Relaxed structures from a DFT study of InGaZnO4 (R3m) with Ge on 6.25% of the Ga sites (7.7×10²⁰ cm⁻³); crystal with Ga and Zn in separate layers, periodic array of neutral dopants, at the undoped r2SCAN lattice

They can include metastable forms, forms that only their symmetry keeps from distorting, and reference structures, such as a clean host or a free molecule. Many lattices were held, and may come from another functional.

A doped cell (15 Ga, 1 Ge, 16 In, 64 O and 16 Zn atoms), relaxed in r2SCAN on the undoped crystal's lattice:
112
Lattice="-6.6213 3.8228 8.5883 6.6213 3.8228 8.5883 0 7.6456 -8.5883" pbc="T T T"
O -0.068 7.606 -6.072
O -1.655 6.69 -4.17
O -0.016 3.832 -4.118
O 1.639 6.699 -4.118
O -3.31 9.539 -4.118
O -0.001 9.539 -4.118
O 3.308 9.555 -4.115
In 0.01 7.652 -3.016
O -0.01 5.74 -1.988
O -1.655 8.59 -1.988
O 1.663 8.606 -1.974
Zn 0 5.734 -0.011
Zn -1.655 8.601 -0.011
Zn 1.658 8.603 -0.006
O -1.655 4.775 0.548
O 1.655 4.779 0.549
O -3.313 7.647 0.548
O 0.003 7.647 0.548
O -1.655 10.513 0.549
O -0.001 1.894 0.57
O 3.326 7.655 0.57
O -4.982 10.521 0.57
O 1.671 10.521 0.57
O 4.966 10.513 0.628
Ga -0.007 1.926 2.53
O -1.655 2.876 2.508
O 1.652 2.865 2.507
Ga -1.655 4.787 2.525
Ga 1.655 4.779 2.523
O -3.311 5.734 2.506
O 0 5.734 2.506
O 3.311 5.738 2.507
Ga -3.304 7.642 2.525
Ga -0.007 7.642 2.525
Ga 3.294 7.644 2.53
O -4.958 8.597 2.508
O -1.655 8.602 2.506
O 1.647 8.597 2.508
O 4.966 8.68 2.516
Ga -4.957 10.499 2.53
Ga -1.655 10.513 2.523
Ga 1.646 10.499 2.53
Ge 4.966 10.513 2.534
O 3.379 11.429 2.516
O -3.314 11.467 2.507
O 0.003 11.467 2.507
O -4.968 4.778 4.477
O -1.655 4.776 4.48
O 1.657 4.778 4.477
O 4.966 4.782 4.473
O -3.313 7.647 4.48
O 0.002 7.647 4.48
O 3.326 7.655 4.47
O -1.655 10.515 4.477
O 1.671 10.521 4.47
O 0.003 13.378 4.473
In -1.655 2.868 5.55
In 1.658 2.867 5.544
In 3.312 5.732 5.544
In -4.965 8.601 5.55
In 1.655 8.601 5.55
In -3.309 11.47 5.544
In -0.001 11.47 5.544
In -3.311 5.734 5.552
In 0 5.734 5.552
In -1.655 8.601 5.552
In 4.966 8.589 5.572
In 3.3 11.474 5.572
O -3.315 3.815 6.606
O 0.004 3.815 6.606
O 3.32 3.818 6.608
O -4.975 6.69 6.606
O -1.655 6.69 6.607
O 1.664 6.69 6.606
O 4.966 6.681 6.614
O -3.315 9.565 6.606
O 0.005 9.565 6.606
O 3.321 9.563 6.6
O -1.655 12.435 6.608
O 1.647 12.429 6.614
Zn -3.311 3.823 8.576
Zn 0 3.823 8.576
Zn 3.299 3.83 8.554
Zn -4.966 6.69 8.576
Zn -1.655 6.69 8.575
Zn 1.656 6.69 8.576
Zn 4.966 6.686 8.582
Zn -3.311 9.557 8.576
Zn 0 9.557 8.576
Zn 3.311 9.557 8.577
Zn -1.655 12.411 8.554
Zn 1.652 12.426 8.582
O -3.313 5.733 9.137
O 0.002 5.733 9.137
O -1.655 8.604 9.137
O 1.655 8.601 9.137
O 3.311 5.717 9.158
O -0.015 11.478 9.158
Ga -3.311 5.734 11.107
Ga 0 5.734 11.107
Ga 3.318 5.749 11.118
O -1.655 6.69 11.094
O 1.659 6.688 11.095
Ga -1.655 8.601 11.107
Ga 1.655 8.601 11.111
O 0 9.561 11.095
Ga 0.016 11.467 11.118
In -1.655 6.69 14.115
In 1.653 6.69 14.132
In -0.001 9.555 14.132
O -0.009 7.64 15.196
Zn 0.012 7.652 17.142
